Relaxed structures: InSe

A uniaxial stress strained InSe along [100]. Positive strain is tensile. The atoms and the rest of the lattice relaxed, so that the only stress is the imposed one.

InSe (C2/m), relaxed in HSE06+D3 (VASP):
{"group": "C2/m", "cell": {"a": 11.524, "b": 4.073, "c": 5.109, "beta": 109.6}, "sites": [["In", "4i", 0.1116, 0, 0.4502], ["Se", "4i", 0.1624, 0.5, 0.1705]]}

InSe (C2/m), -2% uniaxial strain along [100], relaxed in HSE06+D3 (VASP):
{"group": "C2/m", "cell": {"a": 11.294, "b": 4.07, "c": 5.3, "beta": 108.88}, "sites": [["In", "4i", 0.1113, 0, 0.4442], ["Se", "4i", 0.1646, 0.5, 0.1778]]}

InSe (C2/m), -2% uniaxial strain along [100], relaxed in rVV10 (our DFT code) (doubtful: it relaxed to a cell whose proportions differ from the given one's by over 8%):
{"group": "C2/m", "cell": {"a": 11.746, "b": 4.212, "c": 4.837, "beta": 109.72}, "sites": [["In", "4i", 0.1129, 0, 0.4562], ["Se", "4i", 0.1581, 0.5, 0.1464]]}

InSe (C2/m), -2% uniaxial strain along [100], relaxed in r2SCAN+D3(BJ) (our DFT code) (doubtful: it relaxed to a cell whose proportions differ from the given one's by over 8%):
{"group": "C2/m", "cell": {"a": 11.485, "b": 4.099, "c": 4.9, "beta": 109.71}, "sites": [["In", "4i", 0.112, 0, 0.4523], ["Se", "4i", 0.1602, 0.5, 0.1569]]}

InSe (C2/m), -1% uniaxial strain along [100], relaxed in HSE06+D3 (VASP):
{"group": "C2/m", "cell": {"a": 11.409, "b": 4.072, "c": 5.199, "beta": 109.25}, "sites": [["In", "4i", 0.1115, 0, 0.447], ["Se", "4i", 0.1635, 0.5, 0.1739]]}

InSe (C2/m), -1% uniaxial strain along [100], relaxed in rVV10 (our DFT code) (doubtful: it relaxed to a cell whose proportions differ from the given one's by over 8%):
{"group": "C2/m", "cell": {"a": 11.866, "b": 4.211, "c": 4.779, "beta": 110.04}, "sites": [["In", "4i", 0.1134, 0, 0.4622], ["Se", "4i", 0.1568, 0.5, 0.1447]]}

InSe (C2/m), -1% uniaxial strain along [100], relaxed in r2SCAN+D3(BJ) (our DFT code) (doubtful: it relaxed to a cell whose proportions differ from the given one's by over 8%):
{"group": "C2/m", "cell": {"a": 11.602, "b": 4.101, "c": 4.829, "beta": 110.0}, "sites": [["In", "4i", 0.1124, 0, 0.4571], ["Se", "4i", 0.1591, 0.5, 0.1545]]}

InSe (C2/m), +1% uniaxial strain along [100], relaxed in HSE06+D3 (VASP):
{"group": "C2/m", "cell": {"a": 11.639, "b": 4.076, "c": 5.013, "beta": 109.96}, "sites": [["In", "4i", 0.112, 0, 0.4538], ["Se", "4i", 0.1612, 0.5, 0.1666]]}

InSe (C2/m), +1% uniaxial strain along [100], relaxed in rVV10 (our DFT code) (doubtful: it relaxed to a cell whose proportions differ from the given one's by over 8%):
{"group": "C2/m", "cell": {"a": 12.105, "b": 4.21, "c": 4.675, "beta": 110.61}, "sites": [["In", "4i", 0.1145, 0, 0.4744], ["Se", "4i", 0.1546, 0.5, 0.1418]]}

InSe (C2/m), +1% uniaxial strain along [100], relaxed in r2SCAN+D3(BJ) (our DFT code) (doubtful: it relaxed to a cell whose proportions differ from the given one's by over 8%):
{"group": "C2/m", "cell": {"a": 11.835, "b": 4.102, "c": 4.699, "beta": 110.5}, "sites": [["In", "4i", 0.1132, 0, 0.4671], ["Se", "4i", 0.1573, 0.5, 0.1504]]}

InSe (C2/m), +2% uniaxial strain along [100], relaxed in HSE06+D3 (VASP):
{"group": "C2/m", "cell": {"a": 11.753, "b": 4.075, "c": 4.938, "beta": 110.27}, "sites": [["In", "4i", 0.1122, 0, 0.4573], ["Se", "4i", 0.1603, 0.5, 0.164]]}

InSe (C2/m), +2% uniaxial strain along [100], relaxed in rVV10 (our DFT code) (doubtful: it relaxed to a cell whose proportions differ from the given one's by over 8%):
{"group": "C2/m", "cell": {"a": 12.225, "b": 4.209, "c": 4.627, "beta": 110.9}, "sites": [["In", "4i", 0.115, 0, 0.4808], ["Se", "4i", 0.1536, 0.5, 0.1406]]}

InSe (C2/m), +2% uniaxial strain along [100], relaxed in r2SCAN+D3(BJ) (our DFT code) (doubtful: it relaxed to a cell whose proportions differ from the given one's by over 8%):
{"group": "C2/m", "cell": {"a": 11.952, "b": 4.102, "c": 4.639, "beta": 110.73}, "sites": [["In", "4i", 0.1137, 0, 0.4727], ["Se", "4i", 0.1565, 0.5, 0.1486]]}

InSe (C2/m), +2% uniaxial strain along [100], other dimensions held, relaxed in HSE06+D3 (VASP):
{"group": "C2/m", "cell": {"a": 11.754, "b": 4.074, "c": 5.121, "beta": 109.93}, "sites": [["In", "4i", 0.1119, 0, 0.4545], ["Se", "4i", 0.1621, 0.5, 0.1743]]}

InSe (C2/m), +2% uniaxial strain along [100], other dimensions held, relaxed in rVV10 (our DFT code) (doubtful: it relaxed to a cell whose proportions differ from the given one's by over 8%):
{"group": "C2/m", "cell": {"a": 12.225, "b": 4.211, "c": 4.737, "beta": 110.7}, "sites": [["In", "4i", 0.1143, 0, 0.4735], ["Se", "4i", 0.1554, 0.5, 0.1464]]}

InSe (C2/m), +2% uniaxial strain along [100], other dimensions held, relaxed in r2SCAN+D3(BJ) (our DFT code) (doubtful: it relaxed to a cell whose proportions differ from the given one's by over 8%):
{"group": "C2/m", "cell": {"a": 11.953, "b": 4.102, "c": 4.773, "beta": 110.62}, "sites": [["In", "4i", 0.113, 0, 0.4665], ["Se", "4i", 0.158, 0.5, 0.1558]]}
